Relaxed structures: Au7CuIn2Sb2

In Au7CuIn2Sb2, one Au atom in 14 (6-fold site) was replaced by Zn or Ag. All runs used one cell of 24 atoms, in which the atoms and the lattice relaxed.

Au7CuIn2Sb2 (Fmmm), relaxed in PBEsol (our DFT code):
{"group": "Fmmm", "cell": {"a": 5.531, "b": 5.596, "c": 33.219}, "sites": [["Au", "4b", 0, 0, 0.5], ["Au", "8i", 0, 0, 0.2977], ["Au", "16j", 0.25, 0.25, 0.0619], ["Cu", "4a", 0, 0, 0], ["In", "8i", 0, 0, 0.3776], ["Sb", "8i", 0, 0, 0.2148]]}

Au7CuIn2Sb2 (Fmmm), relaxed in optPBE-vdW (VASP):
{"group": "Fmmm", "cell": {"a": 5.649, "b": 5.818, "c": 33.612}, "sites": [["Au", "4b", 0, 0, 0.5], ["Au", "8i", 0, 0, 0.2965], ["Au", "16j", 0.25, 0.25, 0.0622], ["Cu", "4a", 0, 0, 0], ["In", "8i", 0, 0, 0.3773], ["Sb", "8i", 0, 0, 0.2136]]}

Au7CuIn2Sb2 (Fmmm), relaxed in r2SCAN (our DFT code):
{"group": "Fmmm", "cell": {"a": 5.572, "b": 5.709, "c": 33.1}, "sites": [["Au", "4b", 0, 0, 0.5], ["Au", "8i", 0, 0, 0.2968], ["Au", "16j", 0.25, 0.25, 0.0624], ["Cu", "4a", 0, 0, 0], ["In", "8i", 0, 0, 0.3775], ["Sb", "8i", 0, 0, 0.2137]]}

Au7CuIn2Sb2 (Fmmm), relaxed in HSE06 (our DFT code):
{"group": "Fmmm", "cell": {"a": 5.572, "b": 5.668, "c": 33.499}, "sites": [["Au", "4b", 0, 0, 0.5], ["Au", "8i", 0, 0, 0.2976], ["Au", "16j", 0.25, 0.25, 0.0623], ["Cu", "4a", 0, 0, 0], ["In", "8i", 0, 0, 0.3774], ["Sb", "8i", 0, 0, 0.2154]]}

Zn substituting for Au (6-fold site) in Au7CuIn2Sb2 (Fmmm), 1 in 14, relaxed in PBEsol (our DFT code):
24
Lattice="-5.5825 0 0.2225 0 5.5353 0 -0.6561 -2.7677 -16.4921" pbc="T T T"
Au -1.971 -1.383 -14.386
Au -1.971 1.383 -14.386
Au -4.764 -1.383 -14.275
Au -4.764 1.383 -14.275
In -0.495 0 -12.427
In -3.287 2.768 -12.332
Au -3.179 2.768 -9.698
Au -5.968 0 -9.543
Sb -3.165 0 -9.351
Sb -5.953 2.768 -9.151
Sb -3.069 2.768 -6.96
Sb -5.858 0 -6.779
Au -3.056 0 -6.608
Zn -5.844 2.768 -6.448
In -0.164 2.768 -4.078
In -2.955 0 -3.953
Au -1.478 1.385 -2.005
Au -1.478 4.151 -2.005
Au -4.272 1.385 -1.894
Au -4.272 4.151 -1.894
Cu -0.002 0 -0.005
Au -0.002 2.768 -0.004
Au -2.793 0 0.105
Cu -2.793 2.768 0.102

Zn substituting for Au (6-fold site) in Au7CuIn2Sb2 (Fmmm), 1 in 14, relaxed in optPBE-vdW (VASP):
24
Lattice="-5.7797 0 0.2296 0 5.6715 0 -0.6662 -2.8358 -16.6912" pbc="T T T"
Au -2.026 -1.416 -14.541
Au -2.026 1.416 -14.541
Au -4.92 -1.416 -14.427
Au -4.92 1.416 -14.427
In -0.502 0 -12.548
In -3.393 2.836 -12.465
Au -0.392 0 -9.809
Au -3.284 2.836 -9.772
Sb -0.382 2.836 -9.57
Sb -3.275 0 -9.522
Sb -0.28 0 -7.003
Sb -3.174 2.836 -7.006
Zn -0.273 2.836 -6.823
Au -3.164 0 -6.742
In -3.054 0 -4.017
In -5.944 2.836 -3.916
Au -1.527 1.419 -2.04
Au -1.527 4.253 -2.04
Au -4.419 1.419 -1.925
Au -4.419 4.253 -1.925
Cu 0 0 -0.005
Au 0 2.836 -0.002
Au -2.89 0 0.113
Cu -2.89 2.836 0.107

Zn substituting for Au (6-fold site) in Au7CuIn2Sb2 (Fmmm), 1 in 14, relaxed in r2SCAN (our DFT code):
24
Lattice="-5.6872 0 0.2264 0 5.5818 0 -0.6541 -2.7909 -16.4206" pbc="T T T"
Au -1.992 -1.394 -14.303
Au -1.992 1.394 -14.303
Au -4.839 -1.394 -14.19
Au -4.839 1.394 -14.19
In -0.492 0 -12.357
In -3.337 2.791 -12.268
Au -0.385 0 -9.673
Au -3.231 2.791 -9.621
Sb -3.221 0 -9.372
Sb -0.373 2.791 -9.378
Sb -0.275 0 -6.905
Sb -3.122 2.791 -6.889
Zn -0.266 2.791 -6.679
Au -3.112 0 -6.627
In -0.162 2.791 -4.066
In -3.005 0 -3.948
Au -1.503 1.396 -2.013
Au -1.503 4.186 -2.013
Au -4.349 1.396 -1.9
Au -4.349 4.186 -1.9
Cu 0 0 -0.006
Au 0 2.791 -0.004
Au -2.844 0 0.108
Cu -2.844 2.791 0.104

Zn substituting for Au (6-fold site) in Au7CuIn2Sb2 (Fmmm), 1 in 14, relaxed in HSE06 (our DFT code):
24
Lattice="-5.6464 0 0.2251 0 5.5707 0 -0.6661 -2.7853 -16.7487" pbc="T T T"
Au -1.995 -1.392 -14.602
Au -1.995 1.392 -14.602
Au -4.82 -1.392 -14.489
Au -4.82 1.392 -14.489
In -0.503 0 -12.631
In -3.327 2.785 -12.533
Au -3.219 2.785 -9.883
Au -6.04 0 -9.731
Sb -3.201 0 -9.438
Sb -6.021 2.785 -9.254
Sb -3.108 2.785 -7.142
Sb -5.93 0 -6.967
Au -3.091 0 -6.683
Zn -5.911 2.785 -6.513
In -0.165 2.785 -4.114
In -2.988 0 -4.008
Au -1.496 1.393 -2.037
Au -1.496 4.178 -2.037
Au -4.32 1.393 -1.924
Au -4.32 4.178 -1.924
Cu -0.002 0 -0.001
Au -0.001 2.785 -0.001
Au -2.825 0 0.11
Cu -2.825 2.785 0.108

Ag substituting for Au (6-fold site) in Au7CuIn2Sb2 (Fmmm), 1 in 14, relaxed in PBEsol (our DFT code):
24
Lattice="-5.5836 0 0.2226 0 5.5234 0 -0.6628 -2.7617 -16.6635" pbc="T T T"
Cu -0.664 -2.762 -16.661
Au -0.664 0 -16.659
Cu -3.456 0 -16.548
Au -3.456 2.762 -16.543
Au -1.977 -1.38 -14.543
Au -1.977 1.38 -14.543
Au -4.771 -1.381 -14.432
Au -4.771 1.381 -14.432
In -0.501 0 -12.587
In -3.294 2.762 -12.482
Au -3.185 2.762 -9.839
Au -5.976 0 -9.716
Sb -3.167 0 -9.387
Sb -5.959 2.762 -9.281
Sb -3.075 2.762 -7.086
Sb -5.866 0 -6.953
Au -3.057 0 -6.624
Ag -5.848 2.762 -6.508
In -0.164 2.762 -4.069
In -2.955 0 -3.964
Au -1.48 1.38 -1.996
Au -1.48 4.143 -1.996
Au -4.27 1.38 -1.885
Au -4.27 4.143 -1.885

Ag substituting for Au (6-fold site) in Au7CuIn2Sb2 (Fmmm), 1 in 14, relaxed in optPBE-vdW (VASP):
24
Lattice="-5.7843 0 0.2301 0 5.6428 0 -0.6752 -2.8214 -16.9392" pbc="T T T"
Cu -3.566 0 -16.818
Au -3.566 2.821 -16.812
Cu -6.459 -2.821 -16.706
Au -6.459 0 -16.703
Au -2.035 -1.41 -14.771
Au -2.035 1.41 -14.771
Au -4.93 -1.41 -14.656
Au -4.93 1.41 -14.656
In -0.509 0 -12.786
In -3.402 2.821 -12.68
Au -0.402 0 -10.075
Au -3.296 2.821 -9.978
Sb -0.388 2.821 -9.689
Sb -3.279 0 -9.565
Sb -0.29 0 -7.269
Sb -3.186 2.821 -7.187
Ag -0.277 2.821 -6.868
Au -3.167 0 -6.762
In -3.057 0 -4.037
In -5.948 2.821 -3.91
Au -1.53 1.41 -2.036
Au -1.53 4.233 -2.036
Au -4.419 1.41 -1.922
Au -4.419 4.233 -1.922

Ag substituting for Au (6-fold site) in Au7CuIn2Sb2 (Fmmm), 1 in 14, relaxed in r2SCAN (our DFT code):
24
Lattice="-5.6896 0 0.2276 0 5.5665 0 -0.6595 -2.7832 -16.6427" pbc="T T T"
Cu -0.659 -2.783 -16.641
Au -0.659 0 -16.637
Cu -3.504 0 -16.525
Au -3.503 2.783 -16.517
Au -1.998 -1.391 -14.508
Au -1.998 1.391 -14.508
Au -4.846 -1.391 -14.394
Au -4.846 1.391 -14.394
In -3.342 2.783 -12.463
In -6.187 0 -12.34
Au -0.395 0 -9.9
Au -3.237 2.783 -9.804
Sb -3.224 0 -9.401
Sb -6.067 2.783 -9.3
Sb -0.285 0 -7.136
Sb -3.127 2.783 -7.056
Au -3.115 0 -6.642
Ag -5.955 2.783 -6.518
In -0.161 2.783 -4.059
In -3.008 0 -3.96
Au -1.506 1.39 -2.005
Au -1.506 4.176 -2.005
Au -4.347 1.391 -1.891
Au -4.347 4.176 -1.891

Ag substituting for Au (6-fold site) in Au7CuIn2Sb2 (Fmmm), 1 in 14, relaxed in HSE06 (our DFT code):
24
Lattice="-5.6541 0 0.2254 0 5.5648 0 -0.6701 -2.7824 -16.8449" pbc="T T T"
Au -0.67 0 -16.837
Cu -0.67 2.782 -16.84
Cu -3.497 0 -16.725
Au -3.496 2.782 -16.716
Au -1.998 -1.391 -14.687
Au -1.998 1.391 -14.687
Au -4.828 -1.391 -14.574
Au -4.828 1.391 -14.574
In -0.506 0 -12.718
In -3.333 2.782 -12.614
Au -0.401 0 -10.053
Au -3.228 2.782 -9.955
Sb -0.382 2.782 -9.596
Sb -3.209 0 -9.466
Sb -0.291 0 -7.294
Sb -3.119 2.782 -7.207
Ag -0.271 2.782 -6.798
Au -3.099 0 -6.699
In -0.163 2.782 -4.105
In -2.991 0 -4.014
Au -1.498 1.389 -2.023
Au -1.498 4.175 -2.023
Au -4.32 1.39 -1.91
Au -4.32 4.175 -1.91
